Relaxed structures: CaPdAlSi2

Films of CaPdAlSi2 with (100) faces were cut to different thicknesses. Each has the bulk's composition, and bare surfaces. The in-plane lattice was held at the bulk's, and all atoms relaxed.

CaPdAlSi2 (I-4m2), relaxed in N12 (VASP):
{"group": "I-4m2", "cell": {"a": 4.006, "c": 10.439}, "sites": [["Al", "2c", 0, 0.5, 0.25], ["Ca", "2a", 0, 0, 0], ["Pd", "2d", 0, 0.5, 0.75], ["Si", "4e", 0, 0, 0.3906]]}

The (100) surface of CaPdAlSi2 (I-4m2), 4.1 Å film, relaxed in r2SCAN (our DFT code):
10
Lattice="4.0811 0 0 0 10.5252 0 0 0 15.0252" pbc="T T F"
Si 2.041 1.123 6.364
Al 0 2.541 6.438
Si 2.041 9.265 6.438
Ca 2.041 5.35 6.572
Pd 0 8.034 6.822
Pd 2.041 2.772 8.203
Ca 0 0.087 8.453
Si 0 4.002 8.587
Al 2.041 7.803 8.587
Si 0 6.386 8.661

The (100) surface of CaPdAlSi2 (I-4m2), 4.1 Å film, relaxed in PBEsol (our DFT code):
10
Lattice="4.0473 0 0 0 10.5081 0 0 0 15.0252" pbc="T T F"
Si 2.024 1.102 6.332
Al 0 2.552 6.388
Si 2.024 9.227 6.453
Ca 2.024 5.38 6.6
Pd 0 8.009 6.872
Pd 2.024 2.755 8.153
Ca 0 0.126 8.425
Si 0 3.973 8.572
Al 2.024 7.806 8.637
Si 0 6.356 8.694

The (100) surface of CaPdAlSi2 (I-4m2), 4.1 Å film, relaxed in N12 (VASP):
10
Lattice="4.0056 0 0 0 10.4414 0 0 0 15.0252" pbc="T T F"
Si 2.003 9.29 6.32
Pd 0 7.974 6.52
Si 2.003 1.174 6.563
Ca 2.003 5.133 6.618
Al 0 2.533 6.666
Al 2.003 7.753 8.359
Ca 0 10.353 8.408
Pd 2.003 2.754 8.505
Si 0 6.395 8.463
Si 0 4.069 8.705

The (100) surface of CaPdAlSi2 (I-4m2), 6.1 Å film, relaxed in r2SCAN (our DFT code):
15
Lattice="4.0811 0 0 0 10.5252 0 0 0 17.0505" pbc="T T F"
Al 0 2.566 6.347
Si 2.041 9.34 6.313
Si 2.041 1.158 6.407
Ca 2.041 5.254 6.487
Pd 0 8.047 6.805
Ca 0 0.077 8.525
Pd 2.041 2.627 8.525
Si 0 3.959 8.525
Si 0 6.344 8.525
Al 2.041 7.941 8.525
Pd 0 8.047 10.246
Si 2.041 1.158 10.644
Ca 2.041 5.254 10.564
Al 0 2.566 10.703
Si 2.041 9.34 10.737

The (100) surface of CaPdAlSi2 (I-4m2), 6.1 Å film, relaxed in PBEsol (our DFT code):
15
Lattice="4.0473 0 0 0 10.5081 0 0 0 17.0505" pbc="T T F"
Si 2.024 9.311 6.305
Si 2.024 1.147 6.438
Al 0 2.574 6.353
Ca 2.024 5.257 6.516
Pd 0 8.026 6.801
Ca 0 0.076 8.525
Pd 2.024 2.615 8.525
Si 0 3.954 8.525
Si 0 6.336 8.525
Al 2.024 7.942 8.525
Pd 0 8.026 10.249
Ca 2.024 5.257 10.534
Si 2.024 1.147 10.613
Al 0 2.574 10.697
Si 2.024 9.311 10.745

The (100) surface of CaPdAlSi2 (I-4m2), 6.1 Å film, relaxed in N12 (VASP):
15
Lattice="4.0056 0 0 0 10.4414 0 0 0 17.0505" pbc="T T F"
Si 2.003 9.291 6.344
Si 2.003 1.142 6.42
Al 0 2.543 6.424
Ca 2.003 5.191 6.573
Pd 0 7.969 6.761
Ca 0 0.068 8.525
Pd 2.003 2.59 8.525
Si 0 3.967 8.525
Si 0 6.304 8.525
Al 2.003 7.89 8.525
Pd 0 7.969 10.289
Ca 2.003 5.191 10.478
Si 2.003 1.142 10.63
Al 0 2.543 10.626
Si 2.003 9.291 10.707

The (100) surface of CaPdAlSi2 (I-4m2), 8.1 Å film, relaxed in r2SCAN (our DFT code):
20
Lattice="4.0811 0 0 0 10.5252 0 0 0 19.0757" pbc="T T F"
Al 0 2.56 6.346
Si 2.041 9.391 6.306
Si 2.041 1.211 6.517
Ca 2.041 5.188 6.466
Pd 0 8.083 6.709
Si 0 3.988 8.445
Si 0 6.368 8.409
Al 2.041 7.918 8.424
Ca 0 0.048 8.546
Pd 2.041 2.608 8.694
Pd 0 7.87 10.382
Ca 2.041 5.31 10.53
Si 2.041 9.251 10.631
Si 2.041 1.105 10.666
Al 0 2.656 10.652
Pd 2.041 2.821 12.367
Si 0 6.474 12.559
Ca 0 10.451 12.609
Al 2.041 7.823 12.73
Si 0 4.128 12.77

The (100) surface of CaPdAlSi2 (I-4m2), 8.1 Å film, relaxed in PBEsol (our DFT code):
20
Lattice="4.0473 0 0 0 10.5081 0 0 0 19.0757" pbc="T T F"
Al 0 2.571 6.346
Si 2.024 9.362 6.31
Si 2.024 1.2 6.545
Ca 2.024 5.196 6.5
Pd 0 8.06 6.724
Si 0 6.355 8.43
Al 2.024 7.913 8.439
Si 0 3.983 8.452
Ca 0 0.047 8.554
Pd 2.024 2.598 8.682
Pd 0 7.852 10.393
Ca 2.024 5.301 10.522
Si 2.024 1.101 10.646
Al 0 2.658 10.637
Si 2.024 9.238 10.624
Pd 2.024 2.806 12.352
Si 0 6.454 12.53
Ca 0 10.45 12.575
Al 2.024 7.825 12.73
Si 0 4.108 12.766

The (100) surface of CaPdAlSi2 (I-4m2), 8.1 Å film, relaxed in N12 (VASP):
20
Lattice="4.0056 0 0 0 10.4414 0 0 0 19.0757" pbc="T T F"
Si 2.003 9.349 6.337
Al 0 2.55 6.478
Si 2.003 1.195 6.566
Ca 2.003 5.085 6.566
Pd 0 8.008 6.666
Si 0 6.315 8.404
Al 2.003 7.862 8.414
Si 0 3.993 8.515
Ca 0 0.05 8.575
Pd 2.003 2.579 8.706
Pd 0 7.799 10.369
Ca 2.003 5.271 10.5
Si 2.003 9.214 10.561
Si 2.003 1.094 10.671
Al 0 2.641 10.661
Pd 2.003 2.788 12.409
Si 0 6.416 12.509
Ca 0 10.305 12.509
Al 2.003 7.771 12.597
Si 0 4.128 12.739
